Relaxed structures: CdGa2S4

In CdGa2S4, every S atom was replaced by Se or Te. Each began in the structure of CdGa2S4, and the atoms and the lattice relaxed within its symmetry.

CdGa2S4 (P-42m), relaxed in LDA (CP2K):
{"group": "P-42m", "cell": {"a": 5.155, "c": 5.663}, "sites": [["Cd", "1a", 0, 0, 0], ["Ga", "2f", 0, 0.5, 0.5], ["S", "4n", 0.2758, 0.2758, 0.2591]]}

CdGa2Se4 (P-42m), relaxed in r2SCAN (our DFT code):
{"group": "P-42m", "cell": {"a": 5.508, "c": 6.011}, "sites": [["Cd", "1a", 0, 0, 0], ["Ga", "2f", 0, 0.5, 0.5], ["Se", "4n", 0.2732, 0.2732, 0.2584]]}

CdGa2Te4 (P-42m), relaxed in LDA (CP2K):
{"group": "P-42m", "cell": {"a": 5.925, "c": 6.151}, "sites": [["Cd", "1a", 0, 0, 0], ["Ga", "2f", 0, 0.5, 0.5], ["Te", "4n", 0.2788, 0.2788, 0.2419]]}

CdGa2Se4 (P-42m), held on the lattice of CdGa2S4, relaxed in r2SCAN (our DFT code):
{"group": "P-42m", "cell": {"a": 5.223, "c": 5.839}, "sites": [["Cd", "1a", 0, 0, 0], ["Ga", "2f", 0, 0.5, 0.5], ["Se", "4n", 0.2824, 0.2824, 0.2481]]}

CdGa2Se4 (P-42m), held on the lattice of CdGa2S4, relaxed in PBEsol (our DFT code):
{"group": "P-42m", "cell": {"a": 5.195, "c": 5.745}, "sites": [["Cd", "1a", 0, 0, 0], ["Ga", "2f", 0, 0.5, 0.5], ["Se", "4n", 0.2869, 0.2869, 0.2417]]}

CdGa2Se4 (P-42m), held on the lattice of CdGa2S4, relaxed in LDA (CP2K):
{"group": "P-42m", "cell": {"a": 5.155, "c": 5.663}, "sites": [["Cd", "1a", 0, 0, 0], ["Ga", "2f", 0, 0.5, 0.5], ["Se", "4n", 0.2888, 0.2888, 0.2394]]}
